Computed properties of KCrAs2O7 (C2)

The starting structure is that of KCrP2S7 (C2), with P replaced by As and S replaced by O.

PBEsol: plane-wave DFT (VASP), gave the structure
SevenNet-0: machine-learned potential, relaxed for itself
revTPSS: meta-GGA DFT (VASP), at the PBEsol geometry

Computing times, on virtual CPUs of a shared server
Method | k-points | One run
PBEsol (VASP) | 4×4×4 | 3.8 min on 2 CPUs
revTPSS (VASP) | 4×4×4 | 8.6 min on 4 CPUs
SevenNet-0 | n/a | under 1 s on 1 CPU
One run is the wall time to compute the 11-atom cell from scratch, at fixed geometry with those k-points, plus any analysis of its bands, orbitals and charges, which differs between methods.

The spins were started parallel, and another order may lie lower.

The crystal is monoclinic (C2). Its primitive cell in extended XYZ format, in Å:
11
Lattice="-5.6312 -0.0011 0.0198 0.6085 -5.5983 0.0198 -1.3603 -1.5165 6.189" pbc="T T T"
O -5.304 -0.295 0.02
O -4.243 -2.705 5.146
O -1.353 -1.934 1.439
O -4.607 -5.562 4.789
O -2.258 -4.59 0.905
O -2.064 -4.375 5.324
O -4.154 -2.605 1.082
K -1.133 -5.404 3.114
Cr -2.5 -2.81 0.02
As 0.028 -2.008 0.425
As -4.384 -6.926 5.803

K has 4 O at 2.61 to 2.72 Å; Cr has 6 O at 1.98 to 2.02 Å; As has 4 O at 1.69 to 1.79 Å.

Property | Method and value
Band gap (eV) | PBEsol gives 1.30, revTPSS gives 1.81
Formation energy (eV/atom) | PBEsol gives −1.534
Spin moment per atom (μB) | PBEsol gives 0.27, revTPSS gives 0.27
Volume per atom (Å³) | PBEsol gives 17.71, SevenNet-0 gives 18.39
Harmonic-mean electron mass (m_e) | PBEsol gives 0.713

In PBEsol the valence edge is mainly Cr d; the conduction edge is mainly O p, Cr d and As s.

At 0 K, SevenNet-0 finds almost no stiffness against one strain.